SrPd2Au4 (I4/mmm)

The starting structure is a calculated one from the Alexandria database (agm003444893).

r2SCAN: meta-GGA DFT (our DFT code), gave the structure
PBEsol: plane-wave DFT (our DFT code), relaxed for itself

Computing times, on virtual CPUs of a shared AMD EPYC server
Method | k-points | One run
r2SCAN (our DFT code) | 9×9×9 | 78 s on 1 CPU
PBEsol (our DFT code) | 9×9×9 | 36 s on 1 CPU
r2SCAN-L (VASP) | 9×9×9 | not given
r2SCAN+SOC (our DFT code) | 9×9×9 | 2.7 min on 6 CPUs
HSE06 (our DFT code) | 7×7×7 | 50 s on 8 CPUs
HSE12 (our DFT code) | 7×7×7 | 45 s on 8 CPUs
One run is the wall time to compute the 7-atom cell from scratch, at fixed geometry with those k-points, plus any analysis of its bands, orbitals and charges, which differs between methods.

The resistivity is only the part that phonons cause in a perfect, ordered crystal, by the Boltzmann equation with harmonic phonons and no thermal expansion. In tests, half of 74 compounds measured 1.1 to 2 times r2SCAN's value, or 1.2 to 2.1 times PBEsol's, in part from their defects. A quarter measured more, carbides often several times as much, and a few about a third less than was computed. Spin-orbit coupling is left out, and can matter with Au: in tests with Ta, W, Re, Ir and Pt, leaving it out put the resistivity 4 to 36% low. The mean over directions is the inverse of the mean conductivity, and is near a polycrystal's value.

data_SrPd2Au4
_symmetry_space_group_name_H-M 'I4/mmm'
_symmetry_Int_Tables_number 139
_cell_length_a 7.03
_cell_length_b 7.03
_cell_length_c 5.43
_cell_angle_alpha 90
_cell_angle_beta 90
_cell_angle_gamma 90
loop_
_atom_site_label
_atom_site_fract_x
_atom_site_fract_y
_atom_site_fract_z
Sr1 0 0 0
Pd1 0 0.5 0.25
Au1 0.3024 0.3024 0

Property | r2SCAN | PBEsol
Formation energy (eV/atom) | −0.462 | −0.404
Volume per atom (Å³) | 19.17 | 18.57
Resistivity from phonons at 300 K (mean over directions), in μΩ cm | 14.5 | 11.9
Bulk modulus (GPa) | n/a | 128

It has no band gap in r2SCAN. It has none in HSE06 or HSE12 either.

At 0 K, r2SCAN finds no imaginary vibration in a supercell of 56 atoms.